Relaxed structures: HgTaO3

One point defect at a time was put into HgTaO3: O vacancy; Ta vacancy. The perfect cell has 40 atoms. Its lattice was held, and the atoms relaxed.

A neutral O vacancy in HgTaO3 (Pm-3m), 40-atom cell, relaxed in PBE (VASP):
{"group": "C2/m", "cell": {"a": 11.431, "b": 11.431, "c": 8.083, "beta": 90.0}, "sites": [["Hg", "4g", 0, 0.2096, 0], ["Hg", "4h", 0, 0.263, 0.5], ["Hg", "4i", 0.2096, 0, 0], ["Hg", "4i", 0.237, 0.5, 0.5], ["O", "2b", 0, 0.5, 0], ["O", "2c", 0, 0, 0.5], ["O", "2d", 0, 0.5, 0.5], ["O", "4e", 0.25, 0.25, 0], ["O", "4f", 0.25, 0.25, 0.5], ["O", "8j", 0.1249, 0.1249, 0.7259], ["O", "8j", 0.1249, 0.1249, 0.274], ["O", "8j", 0.1252, 0.3748, 0.7538], ["O", "8j", 0.1252, 0.3748, 0.2462], ["Ta", "4i", 0.0001, 0.5, 0.2402], ["Ta", "4i", 0.0003, 0, 0.7346], ["Ta", "8j", 0.2499, 0.2498, 0.2513]]}

A neutral Ta vacancy in HgTaO3 (Pm-3m), 40-atom cell, relaxed in PBE (VASP):
{"group": "Pm-3m", "cell": {"a": 8.083}, "sites": [["Hg", "8g", 0.2145, 0.2145, 0.2145], ["O", "6e", 0, 0, 0.2566], ["O", "6f", 0.2486, 0.5, 0.5], ["O", "12h", 0, 0.2506, 0.5], ["Ta", "1b", 0.5, 0.5, 0.5], ["Ta", "3c", 0, 0.5, 0.5], ["Ta", "3d", 0, 0, 0.5]]}
